Relaxed structures: Ti2CoCu

In Ti2CoCu, one Cu atom in 8 was replaced by Ni, Zn or Cd. All runs used one cell of 32 atoms, in which the atoms and the lattice relaxed.

Ti2CoCu (Fm-3m), relaxed in SG4 (VASP):
{"group": "Fm-3m", "cell": {"a": 5.973}, "sites": [["Co", "4a", 0, 0, 0], ["Cu", "4b", 0, 0, 0.5], ["Ti", "8c", 0.25, 0.25, 0.25]]}

Ti2CoCu (Fm-3m), relaxed in HSE06 (our DFT code):
{"group": "Fm-3m", "cell": {"a": 6.0}, "sites": [["Co", "4a", 0, 0, 0], ["Cu", "4b", 0, 0, 0.5], ["Ti", "8c", 0.25, 0.25, 0.25]]}

Ni substituting for Cu in Ti2CoCu (Fm-3m), 1 in 8, relaxed in r2SCAN (our DFT code):
{"group": "Fm-3m", "cell": {"a": 11.988}, "sites": [["Co", "8c", 0.25, 0.25, 0.25], ["Co", "24e", 0, 0, 0.2509], ["Cu", "4a", 0, 0, 0], ["Cu", "24d", 0, 0.25, 0.25], ["Ni", "4b", 0, 0, 0.5], ["Ti", "32f", 0.1242, 0.1242, 0.3758], ["Ti", "32f", 0.1255, 0.1255, 0.1255]]}

Ni substituting for Cu in Ti2CoCu (Fm-3m), 1 in 8, relaxed in PBEsol (our DFT code):
{"group": "Fm-3m", "cell": {"a": 11.916}, "sites": [["Co", "8c", 0.25, 0.25, 0.25], ["Co", "24e", 0, 0, 0.2496], ["Cu", "4a", 0, 0, 0], ["Cu", "24d", 0, 0.25, 0.25], ["Ni", "4b", 0, 0, 0.5], ["Ti", "32f", 0.1239, 0.1239, 0.3761], ["Ti", "32f", 0.1256, 0.1256, 0.1256]]}

Ni substituting for Cu in Ti2CoCu (Fm-3m), 1 in 8, relaxed in SG4 (VASP):
{"group": "Fm-3m", "cell": {"a": 11.93}, "sites": [["Co", "8c", 0.25, 0.25, 0.25], ["Co", "24e", 0, 0, 0.25], ["Cu", "4a", 0, 0, 0], ["Cu", "24d", 0, 0.25, 0.25], ["Ni", "4b", 0, 0, 0.5], ["Ti", "32f", 0.1239, 0.1239, 0.3761], ["Ti", "32f", 0.1255, 0.1255, 0.1255]]}

Ni substituting for Cu in Ti2CoCu (Fm-3m), 1 in 8, relaxed in HSE06 (our DFT code):
{"group": "Fm-3m", "cell": {"a": 11.978}, "sites": [["Co", "8c", 0.25, 0.25, 0.25], ["Co", "24e", 0, 0, 0.251], ["Cu", "4a", 0, 0, 0], ["Cu", "24d", 0, 0.25, 0.25], ["Ni", "4b", 0, 0, 0.5], ["Ti", "32f", 0.1242, 0.1242, 0.3758], ["Ti", "32f", 0.1257, 0.1257, 0.1257]]}

Zn substituting for Cu in Ti2CoCu (Fm-3m), 1 in 8, relaxed in r2SCAN (our DFT code):
{"group": "Fm-3m", "cell": {"a": 12.024}, "sites": [["Co", "8c", 0.25, 0.25, 0.25], ["Co", "24e", 0, 0, 0.2525], ["Cu", "4a", 0, 0, 0], ["Cu", "24d", 0, 0.25, 0.25], ["Ti", "32f", 0.1244, 0.1244, 0.1244], ["Ti", "32f", 0.1265, 0.1265, 0.3735], ["Zn", "4b", 0, 0, 0.5]]}

Zn substituting for Cu in Ti2CoCu (Fm-3m), 1 in 8, relaxed in PBEsol (our DFT code):
{"group": "Fm-3m", "cell": {"a": 11.95}, "sites": [["Co", "8c", 0.25, 0.25, 0.25], ["Co", "24e", 0, 0, 0.254], ["Cu", "4a", 0, 0, 0], ["Cu", "24d", 0, 0.25, 0.25], ["Ti", "32f", 0.1243, 0.1243, 0.1243], ["Ti", "32f", 0.1265, 0.1265, 0.3735], ["Zn", "4b", 0, 0, 0.5]]}

Zn substituting for Cu in Ti2CoCu (Fm-3m), 1 in 8, relaxed in SG4 (VASP):
{"group": "Fm-3m", "cell": {"a": 11.965}, "sites": [["Co", "8c", 0.25, 0.25, 0.25], ["Co", "24e", 0, 0, 0.2536], ["Cu", "4a", 0, 0, 0], ["Cu", "24d", 0, 0.25, 0.25], ["Ti", "32f", 0.1243, 0.1243, 0.1243], ["Ti", "32f", 0.1265, 0.1265, 0.3735], ["Zn", "4b", 0, 0, 0.5]]}

Zn substituting for Cu in Ti2CoCu (Fm-3m), 1 in 8, relaxed in HSE06 (our DFT code):
{"group": "Fm-3m", "cell": {"a": 12.017}, "sites": [["Co", "8c", 0.25, 0.25, 0.25], ["Co", "24e", 0, 0, 0.2507], ["Cu", "4a", 0, 0, 0], ["Cu", "24d", 0, 0.25, 0.25], ["Ti", "32f", 0.1245, 0.1245, 0.1245], ["Ti", "32f", 0.1268, 0.1268, 0.3732], ["Zn", "4b", 0, 0, 0.5]]}

Cd substituting for Cu in Ti2CoCu (Fm-3m), 1 in 8, relaxed in r2SCAN (our DFT code):
{"group": "Fm-3m", "cell": {"a": 12.084}, "sites": [["Cd", "4b", 0, 0, 0.5], ["Co", "8c", 0.25, 0.25, 0.25], ["Co", "24e", 0, 0, 0.2481], ["Cu", "4a", 0, 0, 0], ["Cu", "24d", 0, 0.25, 0.25], ["Ti", "32f", 0.1234, 0.1234, 0.1234], ["Ti", "32f", 0.13, 0.13, 0.37]]}

Cd substituting for Cu in Ti2CoCu (Fm-3m), 1 in 8, relaxed in PBEsol (our DFT code):
{"group": "Fm-3m", "cell": {"a": 12.008}, "sites": [["Cd", "4b", 0, 0, 0.5], ["Co", "8c", 0.25, 0.25, 0.25], ["Co", "24e", 0, 0, 0.2491], ["Cu", "4a", 0, 0, 0], ["Cu", "24d", 0, 0.25, 0.25], ["Ti", "32f", 0.1234, 0.1234, 0.1234], ["Ti", "32f", 0.1299, 0.1299, 0.3701]]}

Cd substituting for Cu in Ti2CoCu (Fm-3m), 1 in 8, relaxed in SG4 (VASP):
{"group": "Fm-3m", "cell": {"a": 12.024}, "sites": [["Cd", "4b", 0, 0, 0.5], ["Co", "8c", 0.25, 0.25, 0.25], ["Co", "24e", 0, 0, 0.249], ["Cu", "4a", 0, 0, 0], ["Cu", "24d", 0, 0.25, 0.25], ["Ti", "32f", 0.1234, 0.1234, 0.1234], ["Ti", "32f", 0.1299, 0.1299, 0.3701]]}

Cd substituting for Cu in Ti2CoCu (Fm-3m), 1 in 8, relaxed in HSE06 (our DFT code):
{"group": "Fm-3m", "cell": {"a": 12.075}, "sites": [["Cd", "4b", 0, 0, 0.5], ["Co", "8c", 0.25, 0.25, 0.25], ["Co", "24e", 0, 0, 0.248], ["Cu", "4a", 0, 0, 0], ["Cu", "24d", 0, 0.25, 0.25], ["Ti", "32f", 0.1231, 0.1231, 0.1231], ["Ti", "32f", 0.1302, 0.1302, 0.3698]]}
